Relaxed structures: HfRh6Ga

In HfRh6Ga, every Rh atom was replaced by Cu, Pt or Au. Each began in the structure of HfRh6Ga, and the atoms and the lattice relaxed within its symmetry.

HfRh6Ga (P4/mmm), relaxed in rev-vdW-DF2 (CP2K):
{"group": "P4/mmm", "cell": {"a": 5.512, "c": 3.855}, "sites": [["Ga", "1c", 0.5, 0.5, 0], ["Hf", "1a", 0, 0, 0], ["Rh", "2f", 0, 0.5, 0], ["Rh", "4k", 0.2565, 0.2565, 0.5]]}

HfCu6Ga (P4/mmm), relaxed in PBEsol (our DFT code):
{"group": "P4/mmm", "cell": {"a": 5.452, "c": 3.522}, "sites": [["Cu", "2f", 0, 0.5, 0], ["Cu", "4k", 0.2606, 0.2606, 0.5], ["Ga", "1c", 0.5, 0.5, 0], ["Hf", "1a", 0, 0, 0]]}

HfPt6Ga (P4/mmm), relaxed in PBEsol (our DFT code):
{"group": "P4/mmm", "cell": {"a": 5.583, "c": 3.928}, "sites": [["Ga", "1c", 0.5, 0.5, 0], ["Hf", "1a", 0, 0, 0], ["Pt", "2f", 0, 0.5, 0], ["Pt", "4k", 0.2503, 0.2503, 0.5]]}

HfPt6Ga (P4/mmm), relaxed in rev-vdW-DF2 (CP2K):
{"group": "P4/mmm", "cell": {"a": 5.628, "c": 3.957}, "sites": [["Ga", "1c", 0.5, 0.5, 0], ["Hf", "1a", 0, 0, 0], ["Pt", "2f", 0, 0.5, 0], ["Pt", "4k", 0.2497, 0.2497, 0.5]]}

HfAu6Ga (P4/mmm), unstable to distortion according to a learned potential, relaxed in PBEsol (our DFT code):
{"group": "P4/mmm", "cell": {"a": 6.09, "c": 3.758}, "sites": [["Au", "2f", 0, 0.5, 0], ["Au", "4k", 0.252, 0.252, 0.5], ["Ga", "1c", 0.5, 0.5, 0], ["Hf", "1a", 0, 0, 0]]}

HfCu6Ga (P4/mmm), held on the lattice of HfRh6Ga, relaxed in r2SCAN (our DFT code):
{"group": "P4/mmm", "cell": {"a": 5.483, "c": 3.841}, "sites": [["Cu", "2f", 0, 0.5, 0], ["Cu", "4k", 0.2582, 0.2582, 0.5], ["Ga", "1c", 0.5, 0.5, 0], ["Hf", "1a", 0, 0, 0]]}

HfCu6Ga (P4/mmm), held on the lattice of HfRh6Ga, relaxed in PBEsol (our DFT code):
{"group": "P4/mmm", "cell": {"a": 5.458, "c": 3.818}, "sites": [["Cu", "2f", 0, 0.5, 0], ["Cu", "4k", 0.2577, 0.2577, 0.5], ["Ga", "1c", 0.5, 0.5, 0], ["Hf", "1a", 0, 0, 0]]}
